TaTi3Si2 (Fmm2)

This crystal was built from Zr2Si (I4/mcm) by replacing 75% of the Zr by Ti in an ordered pattern, then replacing Zr by Ta.

Method
Structure relaxed by r2SCAN in the program VASP. Also run on that structure: the hybrid HSE06 (VASP). Relaxed separately: the machine-learned potential PET-OMat-S.

Computing times, on virtual CPUs of a shared Intel Xeon server
Method | k-points | One run
r2SCAN (VASP) | 9×9×9 | not given
r2SCAN (GPAW) | 9×9×9 | 4.8 min on 8 CPUs
r2SCAN-L (VASP) | 9×9×9 | not given
HSE06 (VASP) | 8×8×8 | not given
PET-OMat-S | n/a | under 1 s on 1 CPU
One run is the wall time to compute the 6-atom cell from scratch, at fixed geometry with those k-points, plus any analysis of its bands, orbitals and charges, which differs between methods. HSE06 (VASP) takes its exact exchange from every second k-point along each axis.

HSE06 tends to make a metal's bands too wide and its moments too large, so a GGA is often nearer to measurement. The density of states is a broadened average over interpolated bands, and can be 20% or more from the value at the Fermi level itself.

Structure
{"space_group": "Fmm2 (No. 42)", "abc_angstrom": [4.954, 8.655, 8.705], "angles": [90, 90, 90], "sites": [["Si", "8b", 0.25, 0.25, 0.2513], ["Ti", "4a", 0, 0, 0.3424], ["Ta", "4a", 0, 0, 0.654], ["Ti", "8c", 0, 0.1566, 0.0006]]}

Properties
Property | r2SCAN | HSE06 | PET-OMat-S
Formation energy (eV/atom) | −0.714 | n/a | −0.671
Volume per atom (Å³) | 15.55 | n/a | 15.72
Bulk modulus (GPa) | n/a | n/a | 157
Density of states at E_F (states/eV per atom) | 0.51 | 0.38 | n/a

It has no band gap in r2SCAN, and the states at the Fermi level are mainly Ti d. It has none in HSE06 either.

Stability
At 0 K, PET-OMat-S finds no imaginary vibration in a supercell of 48 atoms.